Relaxed structures: Ti6NO

In Ti6NO, every Ti atom was replaced by V, Mn, Fe or Sn. Each began in the structure of Ti6NO, and the atoms and the lattice relaxed within its symmetry.

Ti6NO (R-3), relaxed in PBEsol:
{"group": "R-3", "cell": {"a": 5.079, "c": 14.345}, "sites": [["N", "3b", 0, 0, 0.5], ["O", "3a", 0, 0, 0], ["Ti", "18f", 0.0024, 0.6575, 0.2495]]}

Ti6NO (R-3), relaxed in HSE06:
{"group": "R-3", "cell": {"a": 5.098, "c": 14.377}, "sites": [["N", "3b", 0, 0, 0.5], ["O", "3a", 0, 0, 0], ["Ti", "18f", 0.0027, 0.6559, 0.2494]]}

V6NO (R-3), relaxed in HSE06:
{"group": "R-3", "cell": {"a": 4.735, "c": 13.612}, "sites": [["N", "3b", 0, 0, 0.5], ["O", "3a", 0, 0, 0], ["V", "18f", 0.0071, 0.6812, 0.2507]]}

Mn6NO (R-3), not the ground state, relaxed in PBEsol (doubtful):
{"group": "R-3", "cell": {"a": 4.515, "c": 12.749}, "sites": [["Mn", "18f", 0.0016, 0.3227, 0.2482], ["N", "3b", 0, 0, 0.5], ["O", "3a", 0, 0, 0]]}

Mn6NO (R-3), not the ground state, relaxed in HSE06 (doubtful):
{"group": "R-3", "cell": {"a": 4.476, "c": 12.864}, "sites": [["Mn", "18f", 0.0001, 0.6772, 0.2463], ["N", "3b", 0, 0, 0.5], ["O", "3a", 0, 0, 0]]}

Fe6NO (R-3), spin-polarized, relaxed in HSE06:
{"group": "R-3", "cell": {"a": 4.83, "c": 13.64}, "sites": [["Fe", "18f", 0.0107, 0.6981, 0.2501], ["N", "3b", 0, 0, 0.5], ["O", "3a", 0, 0, 0]]}

Sn6NO (R-3), unstable to distortion according to a learned potential, relaxed in HSE06:
{"group": "R-3", "cell": {"a": 5.797, "c": 17.725}, "sites": [["N", "3b", 0, 0, 0.5], ["O", "3a", 0, 0, 0], ["Sn", "18f", 0.0047, 0.3445, 0.9161]]}

V6NO (R-3), held on the lattice of Ti6NO, relaxed in r2SCAN:
{"group": "R-3", "cell": {"a": 5.124, "c": 14.44}, "sites": [["N", "3b", 0, 0, 0.5], ["O", "3a", 0, 0, 0], ["V", "18f", 0.0143, 0.7004, 0.5867]]}

V6NO (R-3), held on the lattice of Ti6NO, relaxed in PBEsol:
{"group": "R-3", "cell": {"a": 5.078, "c": 14.345}, "sites": [["N", "3b", 0, 0, 0.5], ["O", "3a", 0, 0, 0], ["V", "18f", 0.0133, 0.3197, 0.5851]]}

V6NO (R-3), held on the lattice of Ti6NO, relaxed in HSE06:
{"group": "R-3", "cell": {"a": 5.097, "c": 14.378}, "sites": [["N", "3b", 0, 0, 0.5], ["O", "3a", 0, 0, 0], ["V", "18f", 0.0201, 0.7119, 0.589]]}
